Computed properties of RbAlSi (P-6m2)

This crystal was modelled from CsAlSi (P-6m2) by replacing Cs by Rb.

The geometry is from r2SCAN (VASP, 450 eV cutoff) under symmetry constraints. Values from the hybrid HSE06 (VASP) follow a separate relaxation.

Computing times, on virtual CPUs of a shared Intel Xeon server
Method | k-points | One run
r2SCAN (VASP) | 8×8×5 | not given
MS2 (GPAW) | 8×8×5 | 35 s on 2 CPUs
SOGGA11-X (VASP) | 4×4×3 | not given
HSE06 (VASP) | 8×8×6 | not given
RPA@r2SCAN (VASP) | n/a | not given
One run is the wall time to compute the 3-atom cell from scratch, at fixed geometry with those k-points, plus any analysis of its bands, orbitals and charges, which differs between methods. HSE06 (VASP) takes its exact exchange from every second k-point along each axis. Semilocal runs correct the energies, forces and stresses of SOGGA11-X (VASP) for a coarse k-mesh, and a single run's time leaves them out. The RPA's time for a cell covers about twenty starts of its program, on the primitive cell and several k-meshes, which count as one run.

The HSE06 k-mesh misses a band edge, which was reached by a step of 0.09 eV along the r2SCAN bands. A mobility here is the drift mobility that phonons alone allow, with no impurities, defects or alloy disorder; a Hall mobility can be 0.6 to 2 times that. It is from the Boltzmann equation at the r2SCAN geometry, with bands fitted to a separate HSE06 run and spin–orbit coupling added. The phonons and couplings are PBEsol's, as the program for them takes no meta-GGA. The phonons are adjusted to match the speeds of sound and zone-centre vibrations of r2SCAN (VASP), and PBEsol's permittivity is lowered by a rule tuned to measured ones. In tests with r2SCAN the mobility was 0.7 to 1.2 times the highest measured one for the purest crystals (Si, Ge, GaAs and InP). Across 33 crystals this ratio was typically 1.3, as it was with PBEsol, and between 0.8 and 5 in four cases out of five. A change of under about 10% can be numerical. For holes, two kinds of valley lie so close in energy that HSE06's usual error could change the mobility greatly.

The crystal is hexagonal, P-6m2 (No. 187), with a = 4.245 Å, c = 5.839 Å. Its sites are Al 1d (1/3, 2/3, 1/2); Si 1f (2/3, 1/3, 1/2); Rb 1a (0, 0, 0).

Method | Band gap (eV) | Formation energy (eV/atom) | Volume per atom (Å³) | Electron mobility at 300 K (mean over directions), in cm²/(V s)
r2SCAN | 0.51 | −0.078 | 30.37 | 272
HSE06 | 0.85 | −0.024 | 30.36 | n/a

In r2SCAN the gap is indirect; the valence edge is mainly Si p and Al p. GAM in the program VASP disagrees on the formation energy, giving 0.445 eV/atom.

At 0 K, r2SCAN finds no imaginary vibration at the zone centre. The RPA's numerical error is about 5 meV per atom in a crystal with a clear gap and 15 in one without, or at times three times that, so it doesn't resolve smaller differences. In RPA@r2SCAN (VASP), at the r2SCAN geometry, this crystal's formation energy from the elements is −0.102 eV/atom.